AlScFe2O6 (R3)

AlScFe2O6 was built from TiBiFe2O6 (R3; itself made from BiFeO3 by substitution) by replacing Ti by Al, then replacing Bi by Sc.

How was it computed?
We optimised the atoms and lattice with plane-wave PBEsol in VASP, keeping the symmetry. We then ran the hybrid r2SCAN0 (VASP) on the result. For comparison we relaxed it with the machine-learned potential PET-OMat-S.

Computing times, on virtual CPUs of a shared server
Method | k-points | One run
PBEsol (VASP) | 6×6×6 | 2.2 min on 2 CPUs
mBJ (VASP) | 6×6×6 | 12 min on 2 CPUs
r2SCAN0 (VASP) | 3×3×3 | 9.1 min on 8 CPUs
PET-OMat-S | n/a | under 1 s on 1 CPU
One run is the wall time to compute the 10-atom cell from scratch, at fixed geometry with those k-points, plus any analysis of its bands, orbitals and charges, which differs between methods.

Bulk AlScFe2O6 was computed with one antiparallel order, which can lower its symmetry. At its relaxed geometry under PBEsol, the parallel order ends about 430 meV per magnetic atom higher, and no other order was tried.

Where are the atoms?
The crystal is trigonal (R3). Its primitive cell in extended XYZ format, in Å:
10
Lattice="-4.5487 2.5072 1.4475 -4.5487 0 -2.895 -4.5487 -2.5072 1.4475" pbc="T T T"
O -6.062 -0.79 -1.658
O -6.062 1.831 0.145
O -6.062 -1.041 1.513
O -8.424 0.84 -1.35
O -8.424 0.749 1.402
O -8.424 -1.589 -0.052
Al -0.24 0 0
Fe -3.063 0 0
Fe -9.793 0 0
Sc -6.953 0 0

Sc has 6 O at 2.04 to 2.17 Å; Al has 6 O at 1.90 to 1.94 Å; Fe has 6 O at 1.91 to 2.13 Å.

What is known of its stability?
At 0 K, PET-OMat-S finds no imaginary vibration in a supercell of 80 atoms.

What does the calculation predict?
Property | Method and value
Band gap (eV) | PBEsol gives 0.66, r2SCAN0 gives 5.11
Formation energy (eV/atom) | PBEsol gives −2.312
Volume per atom (Å³) | PBEsol gives 9.90, PET-OMat-S gives 10.44
Bulk modulus (GPa) | PET-OMat-S gives 189

In PBEsol the gap is nearly direct; the valence edge is mainly Fe d and O p; the conduction edge is mainly Fe d.